Relaxed structures: GaAl6As6Sb

One point defect at a time was put into GaAl6As6Sb: As vacancy (site 4 of 6); H interstitial. The perfect cell has 42 atoms. Its lattice was held, and the atoms relaxed.

GaAl6As6Sb (Cm), relaxed in r2SCAN:
{"group": "Cm", "cell": {"a": 17.706, "b": 4.066, "c": 9.952, "beta": 111.97}, "sites": [["Al", "2a", 0.0627, 0.5, 0.7053], ["Al", "2a", 0.1403, 0, 0.4318], ["Al", "2a", 0.2156, 0.5, 0.1584], ["Al", "2a", 0.2942, 0, 0.8515], ["Al", "2a", 0.356, 0.5, 0.5683], ["Al", "2a", 0.4279, 0, 0.2819], ["As", "2a", 0.0686, 0.5, 0.4622], ["As", "2a", 0.1438, 0, 0.187], ["As", "2a", 0.285, 0, 0.599], ["As", "2a", 0.3595, 0.5, 0.3229], ["As", "2a", 0.4329, 0, 0.0366], ["As", "2a", 0.4961, 0.5, 0.7489], ["Ga", "2a", 0.0035, 0, 0.003], ["Sb", "2a", 0.214, 0.5, 0.8933]]}

GaAl6As6Sb (Cm), relaxed in PBEsol:
{"group": "Cm", "cell": {"a": 17.681, "b": 4.063, "c": 9.939, "beta": 111.97}, "sites": [["Al", "2a", 0.0626, 0.5, 0.7054], ["Al", "2a", 0.1401, 0, 0.4319], ["Al", "2a", 0.2157, 0.5, 0.1587], ["Al", "2a", 0.2942, 0, 0.8512], ["Al", "2a", 0.356, 0.5, 0.5684], ["Al", "2a", 0.4278, 0, 0.2814], ["As", "2a", 0.0684, 0.5, 0.4621], ["As", "2a", 0.1437, 0, 0.187], ["As", "2a", 0.2848, 0, 0.5985], ["As", "2a", 0.3598, 0.5, 0.323], ["As", "2a", 0.4331, 0, 0.0363], ["As", "2a", 0.4961, 0.5, 0.7496], ["Ga", "2a", 0.0036, 0, 0.0032], ["Sb", "2a", 0.214, 0.5, 0.8933]]}

A neutral As vacancy (site 4 of 6) in GaAl6As6Sb (Cm), 42-atom cell, relaxed in r2SCAN:
41
Lattice="3.7255 0 -9.2289 -8.8528 6.0988 -0.0019 8.8528 6.0988 0.0019" pbc="T T T"
Ga 3.997 4.223 -9.127
Ga 3.997 7.974 -9.127
Sb 8.192 4.215 -8.268
Sb 8.192 7.983 -8.268
Sb -0.407 6.099 -8.224
Al 6.135 6.099 -8.205
Al -2.006 4.081 -7.849
Al -2.006 8.117 -7.849
As 2.817 4.018 -6.903
As -6.02 6.099 -6.924
As 2.817 8.179 -6.903
Al 1.408 1.984 -6.563
Al 1.408 10.214 -6.563
Al 1.559 6.099 -6.493
As 5.939 6.099 -5.659
As -2.797 4.078 -5.509
As -2.797 8.12 -5.509
Al 4.637 4.034 -5.255
Al 4.637 8.164 -5.255
Al -4.193 6.099 -5.247
As 0.49 2.01 -4.274
As 0.49 10.188 -4.274
As 0.493 6.099 -4.234
Al 7.905 6.099 -4.063
Al -0.881 4.035 -3.918
Al -0.881 8.162 -3.918
As -5.109 6.099 -2.959
Al 2.552 6.099 -2.979
As 3.747 3.991 -2.936
As 3.747 8.206 -2.936
Al 2.307 1.985 -2.587
Al 2.307 10.213 -2.587
As 6.982 6.099 -1.76
As -1.696 4.098 -1.599
As -1.696 8.1 -1.599
Al 5.69 4.026 -1.37
Al -3.136 6.099 -1.439
Al 5.69 8.172 -1.37
As 1.349 2 -0.311
As 1.349 10.197 -0.311
Ga 8.775 6.099 -0.041

A neutral As vacancy (site 4 of 6) in GaAl6As6Sb (Cm), 42-atom cell, relaxed in PBEsol:
41
Lattice="3.7201 0 -9.2162 -8.8403 6.0938 -0.002 8.8403 6.0938 0.002" pbc="T T T"
Ga 4.01 4.229 -9.118
Ga 4.01 7.959 -9.118
Sb 8.158 4.242 -8.256
Sb 8.158 7.946 -8.256
Sb -0.396 6.094 -8.207
Al 6.054 6.094 -8.247
Al -1.999 4.073 -7.833
Al -1.999 8.114 -7.833
As 2.813 4.01 -6.909
As -6.01 6.094 -6.925
As 2.813 8.178 -6.909
Al 1.398 1.978 -6.564
Al 1.398 10.21 -6.564
Al 1.571 6.094 -6.469
As 5.928 6.094 -5.685
As -2.792 4.071 -5.494
As -2.792 8.117 -5.494
Al 4.623 4.036 -5.249
Al -4.185 6.094 -5.243
Al 4.623 8.152 -5.249
As 0.493 2.006 -4.271
As 0.493 10.181 -4.271
As 0.494 6.094 -4.217
Al 7.889 6.094 -4.081
Al -0.877 4.03 -3.907
Al -0.877 8.158 -3.907
As -5.096 6.094 -2.953
As 3.748 3.983 -2.924
Al 2.54 6.094 -2.92
As 3.748 8.205 -2.924
Al 2.308 1.98 -2.579
Al 2.308 10.208 -2.579
As 6.969 6.094 -1.772
As -1.676 4.095 -1.58
As -1.676 8.093 -1.58
Al 5.687 4.017 -1.357
Al -3.121 6.094 -1.438
Al 5.687 8.17 -1.357
As 1.347 1.997 -0.306
As 1.347 10.191 -0.306
Ga 8.755 6.094 -0.053

A neutral H interstitial in GaAl6As6Sb (Cm), 42-atom cell, relaxed in r2SCAN:
43
Lattice="3.7255 0 -9.2289 -8.8528 6.0988 -0.0019 8.8528 6.0988 0.0019" pbc="T T T"
Sb 8.404 4.067 -8.238
Sb -0.394 6.099 -8.244
Sb 8.404 8.131 -8.238
Al -2.079 4.087 -7.854
Al -2.079 8.111 -7.854
Al 6.732 6.099 -7.836
As 2.847 4.065 -6.921
As -5.999 6.099 -6.912
As 2.847 8.132 -6.921
Al 1.521 2.038 -6.48
Al 1.521 10.16 -6.48
Al 1.519 6.099 -6.391
As -2.776 4.092 -5.526
As 6.013 6.099 -5.504
As -2.776 8.106 -5.526
Al 4.675 4.028 -5.282
Al 4.675 8.17 -5.282
Al -4.188 6.099 -5.241
As 0.477 2.031 -4.266
As 0.477 10.167 -4.266
As 0.656 6.099 -4.105
Al -0.82 4.129 -3.961
Al 7.963 6.099 -3.987
Al -0.82 8.069 -3.961
As 3.675 3.955 -3.074
As 3.675 8.242 -3.074
As -5.157 6.099 -2.973
Al 2.306 1.996 -2.623
Al 2.306 10.202 -2.623
Al 2.763 6.099 -2.274
As -1.884 4.019 -1.737
As 7.015 6.099 -1.73
As -1.884 8.178 -1.737
Al 5.532 4.141 -1.501
Al -3.189 6.099 -1.487
Al 5.532 8.057 -1.501
H 4.102 6.099 -1.228
As 1.313 2.039 -0.347
As 1.262 6.099 -0.305
As 1.313 10.159 -0.347
Ga -0.105 4.066 -0.041
Ga 8.795 6.099 -0.024
Ga -0.105 8.131 -0.041

A neutral H interstitial in GaAl6As6Sb (Cm), 42-atom cell, relaxed in PBEsol:
43
Lattice="3.7201 0 -9.2162 -8.8403 6.0938 -0.002 8.8403 6.0938 0.002" pbc="T T T"
Sb 8.39 4.067 -8.22
Sb -0.386 6.094 -8.231
Sb 8.39 8.12 -8.22
Al -2.067 4.086 -7.842
Al 6.721 6.094 -7.825
Al -2.067 8.102 -7.842
As 2.844 4.068 -6.923
As -5.989 6.094 -6.906
As 2.844 8.12 -6.923
Al 1.524 2.04 -6.472
Al 1.524 10.148 -6.472
Al 1.513 6.094 -6.37
As -2.764 4.092 -5.511
As 6.002 6.094 -5.491
As -2.764 8.096 -5.511
Al 4.672 4.02 -5.286
Al 4.672 8.167 -5.286
Al -4.182 6.094 -5.233
As 0.474 2.034 -4.26
As 0.474 10.154 -4.26
As 0.674 6.094 -4.068
Al 7.957 6.094 -3.988
Al -0.817 4.131 -3.945
Al -0.817 8.057 -3.945
As 3.652 3.951 -3.084
As 3.652 8.236 -3.084
As -5.147 6.094 -2.963
Al 2.297 1.986 -2.613
Al 2.297 10.201 -2.613
Al 2.754 6.094 -2.283
As -1.901 3.992 -1.733
As 7.023 6.094 -1.727
As -1.901 8.195 -1.733
Al 5.494 4.178 -1.499
Al -3.173 6.094 -1.485
Al 5.494 8.01 -1.499
H 4.155 6.094 -1.228
As 1.309 2.041 -0.34
As 1.259 6.094 -0.314
As 1.309 10.147 -0.34
Ga -0.113 4.062 -0.055
Ga -0.113 8.126 -0.055
Ga 8.793 6.094 -0.021
